Mo2AsP (Imm2)

Mo2AsP was derived from Nb2AsP (Imm2; itself made from NbP by substitution) by replacing Nb by Mo.

Method
Structure relaxed by PBE in the program VASP. Relaxed separately: the machine-learned potential MACE-MPA-0.

Computing times, on virtual CPUs of a shared server
Method | k-points | One run
PBE (VASP) | 11×11×11 | 81 s on 1 CPU
MACE-MPA-0 | n/a | under 1 s on 1 CPU
One run is the wall time to compute the 4-atom cell from scratch, at fixed geometry with those k-points, plus any analysis of its bands, orbitals and charges, which differs between methods.

The formation energy's elemental references include orthorhombic P. The plasma energy is the unscreened one, from the bands' slopes on the Fermi surface, which was sampled on a fine grid of its own, and not on the k-mesh. It is not the plasmon's energy, which is shifted by transitions between bands. Among metals that have been measured, Drude fits to optical data mostly come within 10% of such values for simple and noble metals. They are up to about 40% lower for transition metals and their compounds, and lower still for strongly correlated ones. The mean over directions is a root mean square. The product ρλ of resistivity and mean free path follows from the Fermi surface alone, which was sampled on a fine grid of its own, and not on the k-mesh. It assumes one mean free path λ for all electrons, and gives neither ρ nor λ by itself. The smaller it is, the less resistivity a thin film's or wire's surfaces add. As a guide to real films it is rough: among metals that have been measured, fits to resistivity against thickness match it for some, and are larger for most, at times tenfold. The mean over directions is a harmonic one.

Structure
The crystal is orthorhombic (Imm2). Its primitive cell in POSCAR format:
Mo2AsP
1.0
0 -3.2841 0
-3.2845 0 0
1.6423 -1.642 -5.7481
P As Mo
1 1 2
Direct
0.0832 0.9168 0.8335
0.3327 0.1673 0.3345
0.5064 0.4936 0.9872
0.7429 0.7571 0.5143

Stability
At 0 K, PBE finds no imaginary vibration at the zone centre.

Properties
Property | Method and value
Formation energy (eV/atom) | PBE gives −0.408, MACE-MPA-0 gives −0.421
Volume per atom (Å³) | PBE gives 15.50, MACE-MPA-0 gives 14.85
Drude plasma energy (mean over directions), in eV | PBE gives 4.04
Resistivity times mean free path, ρλ (mean over directions), in 10⁻¹⁶ Ω m² | PBE gives 12.1

It has no band gap in PBE, and the states at the Fermi level are mainly Mo d.